Relaxed structures: Br3F

Hydrostatic pressure was applied to Br3F. The atoms and the lattice relaxed at each pressure.

Br3F (Cmc21), relaxed in optPBE-vdW (VASP):
{"group": "Cmc2_1", "cell": {"a": 7.12, "b": 8.553, "c": 7.571}, "sites": [["Br", "4a", 0, 0.0036, 0.5149], ["Br", "4a", 0, 0.2768, 0.9414], ["Br", "4a", 0, 0.3154, 0.597], ["F", "4a", 0, 0.3693, 0.3463]]}

Br3F (Cmc21), at 2 GPa, relaxed in HSE06+D3 (VASP):
{"group": "Cmc2_1", "cell": {"a": 6.729, "b": 8.257, "c": 7.356}, "sites": [["Br", "4a", 0, 0.0097, 0.0169], ["Br", "4a", 0, 0.2851, 0.9418], ["Br", "4a", 0, 0.316, 0.5949], ["F", "4a", 0, 0.3584, 0.3459]]}

Br3F (Cmc21), at 2 GPa, relaxed in rev-vdW-DF2 (VASP):
{"group": "Cmc2_1", "cell": {"a": 6.537, "b": 8.19, "c": 7.202}, "sites": [["Br", "4a", 0, 0.0051, 0.5231], ["Br", "4a", 0, 0.2883, 0.9491], ["Br", "4a", 0, 0.3187, 0.5987], ["F", "4a", 0, 0.3628, 0.3286]]}

Br3F (Cmc21), at 2 GPa, relaxed in r2SCAN+D3(BJ) (VASP):
{"group": "Cmc2_1", "cell": {"a": 6.571, "b": 8.151, "c": 7.243}, "sites": [["Br", "4a", 0, 0.0032, 0.5203], ["Br", "4a", 0, 0.2857, 0.9456], ["Br", "4a", 0, 0.3194, 0.5975], ["F", "4a", 0, 0.3623, 0.3361]]}

Br3F (Cmc21), at 2 GPa, relaxed in optPBE-vdW (VASP):
{"group": "Cmc2_1", "cell": {"a": 6.66, "b": 8.32, "c": 7.318}, "sites": [["Br", "4a", 0, 0.0038, 0.5209], ["Br", "4a", 0, 0.2855, 0.9473], ["Br", "4a", 0, 0.3177, 0.5983], ["F", "4a", 0, 0.3641, 0.333]]}

Br3F (Cmc21), at 4 GPa, relaxed in HSE06+D3 (VASP):
{"group": "Cmc2_1", "cell": {"a": 6.439, "b": 8.084, "c": 7.183}, "sites": [["Br", "4a", 0, 0.0068, 0.0203], ["Br", "4a", 0, 0.2892, 0.9449], ["Br", "4a", 0, 0.3175, 0.5963], ["F", "4a", 0, 0.3565, 0.338]]}

Br3F (Cmc21), at 4 GPa, relaxed in rev-vdW-DF2 (VASP):
{"group": "Cmc2_1", "cell": {"a": 6.315, "b": 8.06, "c": 7.076}, "sites": [["Br", "4a", 0, 0.005, 0.5263], ["Br", "4a", 0, 0.2934, 0.952], ["Br", "4a", 0, 0.3194, 0.6003], ["F", "4a", 0, 0.3591, 0.321]]}

Br3F (Cmc21), at 4 GPa, relaxed in r2SCAN+D3(BJ) (VASP):
{"group": "Cmc2_1", "cell": {"a": 6.347, "b": 8.027, "c": 7.108}, "sites": [["Br", "4a", 0, 0.004, 0.5234], ["Br", "4a", 0, 0.2899, 0.9483], ["Br", "4a", 0, 0.3202, 0.5989], ["F", "4a", 0, 0.3592, 0.3289]]}

Br3F (Cmc21), at 4 GPa, relaxed in optPBE-vdW (VASP):
{"group": "Cmc2_1", "cell": {"a": 6.418, "b": 8.176, "c": 7.178}, "sites": [["Br", "4a", 0, 0.0043, 0.5242], ["Br", "4a", 0, 0.2905, 0.9502], ["Br", "4a", 0, 0.3188, 0.5998], ["F", "4a", 0, 0.3608, 0.3253]]}

Br3F (Cmc21), at 6 GPa, relaxed in HSE06+D3 (VASP):
{"group": "Cmc2_1", "cell": {"a": 6.251, "b": 7.961, "c": 7.062}, "sites": [["Br", "4a", 0, 0.0037, 0.0227], ["Br", "4a", 0, 0.2918, 0.9468], ["Br", "4a", 0, 0.3187, 0.5978], ["F", "4a", 0, 0.3554, 0.3321]]}

Br3F (Cmc21), at 6 GPa, relaxed in rev-vdW-DF2 (VASP):
{"group": "Cmc2_1", "cell": {"a": 6.161, "b": 7.961, "c": 6.985}, "sites": [["Br", "4a", 0, 0.0047, 0.5287], ["Br", "4a", 0, 0.2974, 0.954], ["Br", "4a", 0, 0.3197, 0.6019], ["F", "4a", 0, 0.3562, 0.3149]]}

Br3F (Cmc21), at 6 GPa, relaxed in r2SCAN+D3(BJ) (VASP):
{"group": "Cmc2_1", "cell": {"a": 6.192, "b": 7.932, "c": 7.013}, "sites": [["Br", "4a", 0, 0.0045, 0.5256], ["Br", "4a", 0, 0.2931, 0.9501], ["Br", "4a", 0, 0.3207, 0.6003], ["F", "4a", 0, 0.3569, 0.3235]]}

Br3F (Cmc21), at 6 GPa, relaxed in optPBE-vdW (VASP):
{"group": "Cmc2_1", "cell": {"a": 6.253, "b": 8.066, "c": 7.077}, "sites": [["Br", "4a", 0, 0.0043, 0.5268], ["Br", "4a", 0, 0.2946, 0.9523], ["Br", "4a", 0, 0.3193, 0.6013], ["F", "4a", 0, 0.3579, 0.3191]]}
